Relaxed structures: HfMnPd6

In HfMnPd6, one Pd atom in 24 (next to 4 Hf and 8 Pd) was replaced by Li or Pt. All runs used one cell of 32 atoms, in which the atoms and the lattice relaxed.

Li substituting for Pd (next to 4 Hf and 8 Pd) in HfMnPd6 (P4/mmm), 1 in 24, spin-polarized, relaxed in r2SCAN:
{"group": "I4/mmm", "cell": {"a": 7.929, "c": 15.615}, "sites": [["Hf", "8h", 0.2448, 0.2448, 0], ["Li", "2b", 0, 0, 0.5], ["Mn", "8f", 0.25, 0.25, 0.25], ["Pd", "2a", 0, 0, 0], ["Pd", "4c", 0, 0.5, 0], ["Pd", "4d", 0, 0.5, 0.25], ["Pd", "4e", 0, 0, 0.2524], ["Pd", "16n", 0, 0.2468, 0.3784], ["Pd", "16n", 0, 0.2505, 0.1265]]}

Li substituting for Pd (next to 4 Hf and 8 Pd) in HfMnPd6 (P4/mmm), 1 in 24, spin-polarized, relaxed in PBEsol:
{"group": "I4/mmm", "cell": {"a": 7.849, "c": 15.469}, "sites": [["Hf", "8h", 0.2458, 0.2458, 0], ["Li", "2b", 0, 0, 0.5], ["Mn", "8f", 0.25, 0.25, 0.25], ["Pd", "2a", 0, 0, 0], ["Pd", "4c", 0, 0.5, 0], ["Pd", "4d", 0, 0.5, 0.25], ["Pd", "4e", 0, 0, 0.2519], ["Pd", "16n", 0, 0.2474, 0.3765], ["Pd", "16n", 0, 0.2505, 0.1274]]}

Pt substituting for Pd (next to 4 Hf and 8 Pd) in HfMnPd6 (P4/mmm), 1 in 24, spin-polarized, relaxed in r2SCAN:
{"group": "I4/mmm", "cell": {"a": 7.907, "c": 15.746}, "sites": [["Hf", "8h", 0.2496, 0.2496, 0], ["Mn", "8f", 0.25, 0.25, 0.25], ["Pd", "2b", 0, 0, 0.5], ["Pd", "4c", 0, 0.5, 0], ["Pd", "4d", 0, 0.5, 0.25], ["Pd", "4e", 0, 0, 0.2504], ["Pd", "16n", 0, 0.2499, 0.3744], ["Pd", "16n", 0, 0.2503, 0.126], ["Pt", "2a", 0, 0, 0]]}

Pt substituting for Pd (next to 4 Hf and 8 Pd) in HfMnPd6 (P4/mmm), 1 in 24, spin-polarized, relaxed in PBEsol:
{"group": "I4/mmm", "cell": {"a": 7.84, "c": 15.557}, "sites": [["Hf", "8h", 0.25, 0.25, 0], ["Mn", "8f", 0.25, 0.25, 0.25], ["Pd", "2b", 0, 0, 0.5], ["Pd", "4c", 0, 0.5, 0], ["Pd", "4d", 0, 0.5, 0.25], ["Pd", "4e", 0, 0, 0.2502], ["Pd", "16n", 0, 0.2498, 0.3731], ["Pd", "16n", 0, 0.2503, 0.1271], ["Pt", "2a", 0, 0, 0]]}
